NaYZnN2 (I4mm)

The starting structure is that of Sr2ZnN2 (I4/mmm), with Sr replaced by equal parts of Na and Y in one ordered arrangement.

VASP relaxed the cell in PBE, with PBE PAW potentials (N, Na_pv, Zn, Y_sv), a 520 eV cutoff, Gaussian smearing of 0.02 eV. A copy was also relaxed with the machine-learned potential PET-OMAD-S.

Computing times, on virtual CPUs of a shared server
Method | k-points | One run
PBE (VASP) | 8×8×8 | 58 s on 1 CPU
PET-OMAD-S | n/a | under 1 s on 1 CPU
One run is the wall time to compute the 5-atom cell from scratch, at fixed geometry with those k-points, plus any analysis of its bands, orbitals and charges, which differs between methods.

The crystal is tetragonal (I4mm). Its primitive cell in extended XYZ format, in Å:
5
Lattice="0 3.5296 0 -3.5296 0 0 1.7648 1.7648 6.222" pbc="T T T"
N -1.765 1.765 4.295
N 0 3.53 1.76
Na 0 3.53 4.317
Zn -1.765 1.765 6.109
Y -1.765 1.765 2.185

Na has 5 N at 2.50 to 2.56 Å; Y has 5 N at 2.11 to 2.53 Å.

Property | PBE | PET-OMAD-S
Band gap (eV) | 0.92 | n/a
Formation energy (eV/atom) | −0.563 | −0.638
Volume per atom (Å³) | 15.50 | 14.88
Bulk modulus (GPa) | 83 | 89
Harmonic-mean electron mass (m_e) | 0.677 | n/a
Shear modulus (GPa) | 44 | 42
Highest TO phonon at Γ (cm⁻¹) | 775 | 792

In PBE the gap is nearly direct; the valence edge is mainly N p.

At 0 K, PBE finds no imaginary vibration at the zone centre.